Relaxed structures: KAuCdSe2

In KAuCdSe2, one K atom in 6 was replaced by Ca, Sr or Ba. All runs used one cell of 30 atoms, in which the atoms and the lattice relaxed.

KAuCdSe2 (P-1), relaxed in PBEsol:
{"group": "P-1", "cell": {"a": 5.538, "b": 7.122, "c": 7.316, "alpha": 74.68, "beta": 89.89, "gamma": 89.95}, "sites": [["Au", "1e", 0.5, 0.5, 0], ["Au", "1h", 0.5, 0.5, 0.5], ["Cd", "2i", 0.0141, 0.4998, 0.2501], ["K", "2i", 0.3085, 0.9996, 0.75], ["Se", "2i", 0.1904, 0.7475, 0.4435], ["Se", "2i", 0.1906, 0.2525, 0.0557]]}

Ca substituting for K in KAuCdSe2 (P-1), 1 in 6, relaxed in PBEsol:
30
Lattice="7.137 5.2364 -0.1272 2.0339 -5.2138 -7.2321 -5.0826 5.2392 -7.121" pbc="T T T"
Cd -0.077 0.585 -12.666
K 3.59 3.554 -12.597
Se -2.464 1.1 -10.872
Au -0.568 2.67 -10.74
Se 1.092 -0.796 -10.629
Se 1.257 4.283 -10.538
Cd -1.029 -0.152 -8.999
K 2.579 1.621 -8.999
Cd -1.087 4.925 -9.008
Ca 2.639 6.982 -9.031
Se 3.763 4.392 -7.61
Se 3.952 -1.005 -7.515
Se -3.354 4.241 -7.454
Au 5.587 2.784 -7.417
Au -1.391 7.776 -7.269
Au -1.604 2.609 -7.166
Se 0.475 6.195 -7.235
Se 7.262 1.078 -7.041
Se 0.114 0.942 -6.819
K 1.572 -1.628 -5.478
Cd 5.136 0.257 -5.478
K 1.467 3.613 -5.437
Cd 5.129 5.283 -5.441
Se 2.858 0.961 -3.966
Se 3.018 6.054 -3.886
Au 4.657 2.544 -3.644
Au -2.531 2.617 -3.563
Se 6.482 4.109 -3.319
K 0.47 1.713 -1.85
Cd 4.187 4.837 -1.804

Sr substituting for K in KAuCdSe2 (P-1), 1 in 6, relaxed in PBEsol:
30
Lattice="7.2211 5.2518 -0.1684 2.1097 -5.244 -7.187 -5.1168 5.2621 -7.0353" pbc="T T T"
Cd 0.017 0.543 -12.546
K 3.677 3.576 -12.517
Se -2.339 1.075 -10.847
Au -0.494 2.68 -10.666
Se 1.192 -0.855 -10.55
Se 1.324 4.294 -10.475
K 2.657 1.603 -8.958
Sr 2.668 6.929 -8.997
Cd -0.978 -0.228 -8.938
Cd -1.067 4.889 -8.923
Se 4.051 -1.004 -7.45
Se 3.905 4.338 -7.549
Au 5.72 2.727 -7.382
Se -3.357 4.276 -7.315
Au -1.413 7.827 -7.174
Au -1.598 2.636 -7.081
Se 0.392 6.188 -7.085
Se 7.429 1.049 -7.045
Se 0.149 0.979 -6.822
K 1.61 -1.604 -5.46
Cd 5.244 0.326 -5.464
K 1.542 3.615 -5.392
Cd 5.207 5.431 -5.449
Se 2.936 0.971 -3.921
Se 3.035 6.108 -3.881
Au 4.724 2.575 -3.634
Au -2.552 2.622 -3.526
Se 6.53 4.183 -3.401
K 0.506 1.701 -1.827
Cd 4.213 4.846 -1.829

Ba substituting for K in KAuCdSe2 (P-1), 1 in 6, relaxed in PBEsol:
30
Lattice="7.2873 5.2875 -0.1798 2.1557 -5.3029 -7.1433 -5.1581 5.3032 -6.9572" pbc="T T T"
Cd 0.112 0.503 -12.401
K 3.694 3.586 -12.41
Se -2.256 1.024 -10.835
Au -0.479 2.672 -10.57
Se 1.268 -0.935 -10.444
Se 1.335 4.287 -10.377
Cd -0.965 -0.321 -8.883
K 2.714 1.587 -8.904
Ba 2.719 6.974 -8.918
Cd -1.077 4.869 -8.84
Se 4.006 4.301 -7.477
Se 4.126 -1.03 -7.415
Au 5.805 2.682 -7.288
Se -3.364 4.339 -7.144
Au -1.429 7.906 -7.107
Se 7.528 1.014 -6.995
Au -1.6 2.678 -6.993
Se 0.302 6.205 -6.95
Se 0.16 1.015 -6.848
K 1.629 -1.586 -5.452
Cd 5.3 0.319 -5.423
Cd 5.252 5.579 -5.449
K 1.585 3.624 -5.346
Se 3.004 0.986 -3.884
Se 3.035 6.2 -3.875
Au 4.761 2.628 -3.627
Au -2.571 2.646 -3.514
Se 6.541 4.275 -3.447
K 0.529 1.679 -1.793
Cd 4.229 4.921 -1.843
